Relaxed structures: AgZnPS2O2

In AgZnPS2O2, every Zn atom was replaced by Mg or Hg. Each began in the structure of AgZnPS2O2, and the atoms and the lattice relaxed within its symmetry.

AgZnPS2O2 (C2), relaxed in HSE06 (VASP):
{"group": "C2", "cell": {"a": 7.502, "b": 8.511, "c": 5.165, "beta": 128.94}, "sites": [["Ag", "2a", 0, 0.0222, 0], ["O", "4c", 0.1229, 0.6348, 0.819], ["P", "2b", 0, 0.7314, 0.5], ["S", "4c", 0.2416, 0.8589, 0.5243], ["Zn", "2a", 0, 0.5089, 0]]}

AgZnPS2O2 (C2), relaxed in r2SCAN (VASP):
{"group": "C2", "cell": {"a": 7.373, "b": 8.505, "c": 5.07, "beta": 128.41}, "sites": [["Ag", "2a", 0, 0.0279, 0], ["O", "4c", 0.1264, 0.6349, 0.8246], ["P", "2b", 0, 0.7317, 0.5], ["S", "4c", 0.2452, 0.858, 0.5194], ["Zn", "2a", 0, 0.5046, 0]]}

AgZnPS2O2 (C2), relaxed in SG4 (VASP):
{"group": "C2", "cell": {"a": 7.389, "b": 8.426, "c": 5.108, "beta": 129.33}, "sites": [["Ag", "2a", 0, 0.0198, 0], ["O", "4c", 0.1322, 0.6355, 0.83], ["P", "2b", 0, 0.7332, 0.5], ["S", "4c", 0.2464, 0.859, 0.5194], ["Zn", "2a", 0, 0.508, 0]]}

AgZnPS2O2 (C2), relaxed in LAK (VASP):
{"group": "C2", "cell": {"a": 7.438, "b": 8.621, "c": 5.087, "beta": 127.82}, "sites": [["Ag", "2a", 0, 0.0367, 0], ["O", "4c", 0.1219, 0.6342, 0.8201], ["P", "2b", 0, 0.7305, 0.5], ["S", "4c", 0.2427, 0.8564, 0.5201], ["Zn", "2a", 0, 0.5016, 0]]}

AgMgPS2O2 (C2), relaxed in PBEsol (VASP):
{"group": "C2", "cell": {"a": 7.443, "b": 8.513, "c": 5.36, "beta": 131.1}, "sites": [["Ag", "2a", 0, 0.9978, 0], ["Mg", "2a", 0, 0.5411, 0], ["O", "4c", 0.1338, 0.6324, 0.8189], ["P", "2b", 0, 0.732, 0.5], ["S", "4c", 0.2479, 0.8572, 0.5275]]}

AgMgPS2O2 (C2), relaxed in r2SCAN (VASP):
{"group": "C2", "cell": {"a": 7.486, "b": 8.544, "c": 5.297, "beta": 129.69}, "sites": [["Ag", "2a", 0, 0.0092, 0], ["Mg", "2a", 0, 0.5323, 0], ["O", "4c", 0.125, 0.6321, 0.8129], ["P", "2b", 0, 0.7306, 0.5], ["S", "4c", 0.2432, 0.8569, 0.5256]]}

AgMgPS2O2 (C2), relaxed in SG4 (VASP):
{"group": "C2", "cell": {"a": 7.585, "b": 8.4, "c": 5.396, "beta": 131.43}, "sites": [["Ag", "2a", 0, 0.9966, 0], ["Mg", "2a", 0, 0.5443, 0], ["O", "4c", 0.1321, 0.6312, 0.8181], ["P", "2b", 0, 0.7314, 0.5], ["S", "4c", 0.2445, 0.8577, 0.5297]]}

AgMgPS2O2 (C2), relaxed in LAK (VASP):
{"group": "C2", "cell": {"a": 7.529, "b": 8.62, "c": 5.256, "beta": 128.55}, "sites": [["Ag", "2a", 0, 0.0243, 0], ["Mg", "2a", 0, 0.5231, 0], ["O", "4c", 0.1186, 0.631, 0.8098], ["P", "2b", 0, 0.7294, 0.5], ["S", "4c", 0.2406, 0.8555, 0.5247]]}

AgHgPS2O2 (C2), relaxed in PBEsol (VASP):
{"group": "C2", "cell": {"a": 7.375, "b": 8.737, "c": 5.241, "beta": 126.79}, "sites": [["Ag", "2a", 0, 0.0501, 0], ["Hg", "2a", 0, 0.4324, 0], ["O", "4c", 0.1452, 0.6473, 0.8142], ["P", "2b", 0, 0.7345, 0.5], ["S", "4c", 0.2155, 0.8692, 0.456]]}

AgHgPS2O2 (C2), relaxed in r2SCAN (VASP):
{"group": "C2", "cell": {"a": 7.336, "b": 8.85, "c": 5.196, "beta": 125.59}, "sites": [["Ag", "2a", 0, 0.0546, 0], ["Hg", "2a", 0, 0.4287, 0], ["O", "4c", 0.1393, 0.6482, 0.8086], ["P", "2b", 0, 0.7337, 0.5], ["S", "4c", 0.2165, 0.8683, 0.4581]]}

AgHgPS2O2 (C2), relaxed in SG4 (VASP):
{"group": "C2", "cell": {"a": 7.507, "b": 8.679, "c": 5.35, "beta": 127.85}, "sites": [["Ag", "2a", 0, 0.0495, 0], ["Hg", "2a", 0, 0.4304, 0], ["O", "4c", 0.146, 0.6474, 0.8119], ["P", "2b", 0, 0.7346, 0.5], ["S", "4c", 0.212, 0.8704, 0.4593]]}

AgHgPS2O2 (C2), relaxed in LAK (VASP) (doubtful: it relaxed to a cell whose proportions differ from the given one's by over 8%):
{"group": "C2", "cell": {"a": 7.351, "b": 9.037, "c": 5.208, "beta": 124.87}, "sites": [["Ag", "2a", 0, 0.057, 0], ["Hg", "2a", 0, 0.4297, 0], ["O", "4c", 0.1358, 0.649, 0.8048], ["P", "2b", 0, 0.7332, 0.5], ["S", "4c", 0.2169, 0.866, 0.4603]]}
